Hg3Cd3SeTe5 (P3m1)

This crystal was modelled from Hg3Zn3STe5 (P3m1; itself made from ZnTe by substitution) by replacing S by Se, then replacing Zn by Cd.

How was it computed?
VASP relaxed the cell in r2SCAN, with PBE PAW potentials (Se, Cd, Te, Hg), a 450 eV cutoff, Gaussian smearing of 0.02 eV. That geometry also served for the hybrid HSE06 (VASP). A copy was also relaxed with PBEsol (VASP) and the machine-learned potential PET-OMat-S.

Computing times, on virtual CPUs of a shared server
Method | k-points | One run
r2SCAN (VASP) | 7×7×1 | not given
r2SCAN (GPAW) | 7×7×1 | 3.1 min on 8 CPUs
PBEsol (VASP) | 7×7×1 | not given
HSE06 (VASP) | 4×4×1 | not given
PET-OMat-S | n/a | under 1 s on 1 CPU
One run is the wall time to compute the 12-atom cell from scratch, at fixed geometry with those k-points, plus any analysis of its bands, orbitals and charges, which differs between methods.

Spin-orbit coupling is left out of the properties listed below, though the crystal holds Hg and Te.

What does the calculation predict?
Method | Band gap (eV) | Formation energy (eV/atom) | Volume per atom (Å³) | Bulk modulus (GPa)
r2SCAN | 0.13 | −0.386 | 34.37 | n/a
HSE06 | 0.49 | n/a | n/a | n/a
PBEsol | 0.00 | −0.268 | 33.44 | n/a
PET-OMat-S | n/a | −0.319 | 35.55 | 34

The r2SCAN gap is so narrow that the bands may be crossed or inverted. mBJ in the program VASP has no result, as it failed a test of convergence.

What is known of its stability?
At 0 K, PET-OMat-S finds no imaginary vibration in a supercell of 48 atoms.

Where are the atoms?
The crystal is trigonal (P3m1). Its primitive cell in extended XYZ format, in Å:
12
Lattice="-2.297 3.9785 0 -2.297 -3.9785 0 0 0 22.5674" pbc="T T T"
Se 0 0 15.934
Cd -2.297 -1.326 22.467
Cd -2.297 -1.326 15.233
Cd -2.297 -1.326 7.563
Te -2.297 -1.326 19.618
Te -2.297 -1.326 12.374
Te 0 0 8.535
Te -2.297 -1.326 4.714
Te 0 0 0.871
Hg 0 0 18.633
Hg 0 0 11.384
Hg 0 0 3.72